Relaxed structures: CoPd

Films of CoPd with (11-20) faces were cut to different thicknesses. Each has the bulk's composition, and bare surfaces. The in-plane lattice was held at the bulk's, and all atoms relaxed.

CoPd (P-6m2), spin-polarized, relaxed in r2SCAN:
{"group": "P-6m2", "cell": {"a": 2.672, "c": 16.992}, "sites": [["Co", "1a", 0, 0, 0], ["Co", "1b", 0, 0, 0.5], ["Co", "2h", "1/3", "2/3", 0.3889], ["Pd", "2g", 0, 0, 0.265], ["Pd", "2h", "1/3", "2/3", 0.124]]}

The (11-20) surface of CoPd (P-6m2), 4.0 Å film, spin-polarized, relaxed in r2SCAN:
24
Lattice="16.9906 0 0 0 4.6289 0 0 0 15.6464" pbc="T T F"
Pd 2.03 0.771 6.449
Pd 14.961 0.771 6.449
Pd 4.463 2.286 6.46
Pd 12.528 2.286 6.46
Co 6.559 0.917 6.681
Co 10.432 0.917 6.681
Co 0 2.208 6.691
Co 8.495 2.2 6.697
Pd 2.148 3.082 7.823
Pd 14.843 3.082 7.823
Co 6.54 3.192 7.823
Co 10.45 3.192 7.823
Co 0 4.466 7.823
Pd 4.411 4.607 7.823
Co 8.495 4.605 7.823
Pd 12.579 4.607 7.823
Co 8.495 2.2 8.949
Co 6.559 0.917 8.966
Co 10.432 0.917 8.966
Co 0 2.208 8.955
Pd 2.03 0.771 9.197
Pd 14.961 0.771 9.197
Pd 4.463 2.286 9.187
Pd 12.528 2.286 9.187

The (11-20) surface of CoPd (P-6m2), 4.0 Å film, spin-polarized, relaxed in PBEsol:
24
Lattice="16.8114 0 0 0 4.5836 0 0 0 15.6464" pbc="T T F"
Pd 2.038 0.761 6.469
Pd 14.773 0.761 6.469
Pd 4.419 2.274 6.465
Pd 12.393 2.274 6.465
Co 6.482 0.905 6.725
Co 10.33 0.905 6.725
Co 8.406 2.197 6.695
Co 0 2.134 6.755
Pd 2.136 3.056 7.823
Pd 14.676 3.056 7.823
Co 6.489 3.184 7.823
Co 10.322 3.184 7.823
Co 0 4.414 7.823
Pd 4.351 4.566 7.823
Co 8.406 4.558 7.823
Pd 12.46 4.566 7.823
Co 6.482 0.905 8.921
Co 10.33 0.905 8.921
Co 0 2.134 8.891
Co 8.406 2.197 8.952
Pd 2.038 0.761 9.178
Pd 14.773 0.761 9.178
Pd 4.419 2.274 9.181
Pd 12.393 2.274 9.181

The (11-20) surface of CoPd (P-6m2), 5.3 Å film, spin-polarized, relaxed in PBEsol:
32
Lattice="16.8114 0 0 0 4.5836 0 0 0 16.9696" pbc="T T F"
Pd 2.025 0.715 6.412
Pd 14.786 0.715 6.412
Pd 4.406 2.304 6.414
Pd 12.405 2.304 6.414
Co 6.46 0.961 6.883
Co 10.351 0.961 6.883
Co 0 2.061 6.89
Co 8.406 2.216 6.895
Pd 4.321 0.021 7.764
Pd 12.491 0.021 7.764
Pd 2.113 3.004 7.76
Pd 14.699 3.004 7.76
Co 6.419 3.19 7.787
Co 10.393 3.19 7.787
Co 0 4.418 7.801
Co 8.406 4.529 7.788
Pd 2.113 0.712 9.21
Pd 14.699 0.712 9.21
Co 6.419 0.898 9.182
Co 10.393 0.898 9.182
Co 0 2.126 9.168
Co 8.406 2.237 9.182
Pd 4.321 2.313 9.205
Pd 12.491 2.313 9.205
Co 6.46 3.253 10.086
Co 10.351 3.253 10.086
Co 0 4.353 10.079
Co 8.406 4.508 10.075
Pd 4.406 0.012 10.556
Pd 12.405 0.012 10.556
Pd 2.025 3.007 10.558
Pd 14.786 3.007 10.558

The (11-20) surface of CoPd (P-6m2), 6.6 Å film, spin-polarized, relaxed in r2SCAN:
40
Lattice="16.9906 0 0 0 4.6289 0 0 0 18.2927" pbc="T T F"
Pd 2.058 0.753 6.409
Pd 14.933 0.753 6.409
Pd 4.505 2.305 6.425
Pd 12.486 2.305 6.425
Co 0 2.136 6.75
Co 6.563 0.887 6.83
Co 10.427 0.887 6.83
Co 8.495 2.288 6.831
Pd 2.107 3.068 7.723
Pd 14.884 3.068 7.723
Pd 4.39 4.614 7.731
Pd 12.601 4.614 7.731
Co 0 4.545 7.838
Co 6.54 3.195 7.875
Co 10.45 3.195 7.875
Co 8.495 4.615 7.899
Pd 2.075 0.741 9.146
Pd 14.915 0.741 9.146
Co 6.475 0.812 9.146
Co 10.515 0.812 9.146
Co 8.495 2.228 9.146
Co 0 2.328 9.146
Pd 4.41 2.314 9.146
Pd 12.581 2.314 9.146
Co 6.54 3.195 10.418
Co 10.45 3.195 10.418
Co 8.495 4.615 10.394
Co 0 4.545 10.455
Pd 2.107 3.068 10.57
Pd 14.884 3.068 10.57
Pd 4.39 4.614 10.562
Pd 12.601 4.614 10.562
Co 6.563 0.887 11.463
Co 10.427 0.887 11.463
Co 0 2.136 11.543
Co 8.495 2.288 11.462
Pd 2.058 0.753 11.883
Pd 14.933 0.753 11.883
Pd 4.505 2.305 11.867
Pd 12.486 2.305 11.867

The (11-20) surface of CoPd (P-6m2), 6.6 Å film, spin-polarized, relaxed in PBEsol:
40
Lattice="16.8114 0 0 0 4.5836 0 0 0 18.2927" pbc="T T F"
Pd 2.039 0.755 6.433
Pd 14.772 0.755 6.433
Pd 4.473 2.29 6.439
Pd 12.338 2.29 6.439
Co 6.523 0.88 6.844
Co 10.288 0.88 6.844
Co 8.406 2.222 6.826
Co 0 2.129 6.864
Pd 4.357 0.001 7.738
Pd 12.454 0.001 7.738
Pd 2.12 3.047 7.729
Pd 14.692 3.047 7.729
Co 6.478 3.147 7.89
Co 10.334 3.147 7.89
Co 0 4.473 7.874
Co 8.406 4.532 7.928
Pd 2.061 0.745 9.146
Pd 14.751 0.745 9.146
Co 6.427 0.804 9.146
Co 10.384 0.804 9.146
Co 0 2.285 9.146
Pd 4.363 2.302 9.146
Co 8.406 2.27 9.146
Pd 12.448 2.302 9.146
Co 6.478 3.147 10.403
Co 10.334 3.147 10.403
Co 0 4.473 10.419
Co 8.406 4.532 10.365
Pd 4.357 0.001 10.555
Pd 12.454 0.001 10.555
Pd 2.12 3.047 10.564
Pd 14.692 3.047 10.564
Co 6.523 0.88 11.449
Co 10.288 0.88 11.449
Co 0 2.129 11.429
Co 8.406 2.222 11.466
Pd 2.039 0.755 11.86
Pd 14.772 0.755 11.86
Pd 4.473 2.29 11.854
Pd 12.338 2.29 11.854
